Relaxed structures: YCo3B2

Biaxial strain was applied to YCo3B2 in the (0001) plane. Positive strain is tensile. The atoms and the rest of the lattice relaxed, so that the only stress is the imposed one.

YCo3B2 (P6/mmm), relaxed in PBE (GPAW):
{"group": "P6/mmm", "cell": {"a": 5.0, "c": 3.024}, "sites": [["B", "2c", "1/3", "2/3", 0], ["Co", "3g", 0, 0.5, 0.5], ["Y", "1a", 0, 0, 0]]}

YCo3B2 (P6/mmm), +1% biaxial strain in the (0001) plane, relaxed in PBE (GPAW):
{"group": "P6/mmm", "cell": {"a": 5.05, "c": 2.994}, "sites": [["B", "2c", "1/3", "2/3", 0], ["Co", "3g", 0, 0.5, 0.5], ["Y", "1a", 0, 0, 0]]}

YCo3B2 (P6/mmm), +2% biaxial strain in the (0001) plane, relaxed in PBE (GPAW):
{"group": "P6/mmm", "cell": {"a": 5.1, "c": 2.963}, "sites": [["B", "2c", "1/3", "2/3", 0], ["Co", "3g", 0, 0.5, 0.5], ["Y", "1a", 0, 0, 0]]}

YCo3B2 (P6/mmm), +3% biaxial strain in the (0001) plane, relaxed in PBE (GPAW):
{"group": "P6/mmm", "cell": {"a": 5.15, "c": 2.933}, "sites": [["B", "2c", "1/3", "2/3", 0], ["Co", "3g", 0, 0.5, 0.5], ["Y", "1a", 0, 0, 0]]}

YCo3B2 (P6/mmm), +3% biaxial strain in the (0001) plane, other dimensions held, relaxed in PBE (GPAW):
{"group": "P6/mmm", "cell": {"a": 5.15, "c": 3.024}, "sites": [["B", "2c", "1/3", "2/3", 0], ["Co", "3g", 0, 0.5, 0.5], ["Y", "1a", 0, 0, 0]]}
